Crystal record: NiAgMn3 (Cm)

This crystal was derived from NiAgCu3 (Cm; itself made from Cu by substitution) by replacing Cu by Ir, then replacing Ir by Mn.

PBEsol: plane-wave DFT (Quantum ESPRESSO), gave the structure
rev-vdW-DF2: plane-wave DFT (VASP), at the PBEsol geometry

Computing times, on virtual CPUs of a shared Intel Xeon server
Method | k-points | One run
PBEsol (Quantum ESPRESSO) | 15×15×15 | 11 min on 16 CPUs
rev-vdW-DF2 (VASP) | 15×15×15 | not given
One run is the wall time to compute the 5-atom cell from scratch, at fixed geometry with those k-points, plus any analysis of its bands, orbitals and charges, which differs between methods.

The cell's proportions changed by 31% as it relaxed. The formation energy's elemental references include antiferromagnetic fcc Mn. The density of states is a broadened average over interpolated bands, and can be 20% or more from the value at the Fermi level itself. The spins were started parallel, and another order may lie lower.

Method | Formation energy (eV/atom) | Spin moment per atom (μB) | Volume per atom (Å³) | Density of states at E_F (states/eV per atom)
PBEsol | 0.361 | 2.22 | 13.48 | 0.77
rev-vdW-DF2 | n/a | 2.18 | n/a | 0.86

It has no band gap in PBEsol, and the states at the Fermi level are mainly Mn d. In GPAW, PBEsol gives a density of states at E_F of 0.88 states/eV per atom. The machine-learned potential PET-OMat-S has no result, as it relaxes the crystal to another structure.

In PBEsol it is unstable against its elements.

The crystal is monoclinic (Cm). Its primitive cell in fractional coordinates:
a, b, c = 2.934, 4.932, 5.099 Å; α, β, γ = 82.38°, 106.72°, 107.3°
Ni 0.7798 0.3766 0.1829
Mn 0.0114 0.0292 0.9936
Mn 0.2163 0.5948 0.8379
Mn 0.3981 0.2145 0.5817
Ag 0.5944 0.7849 0.4039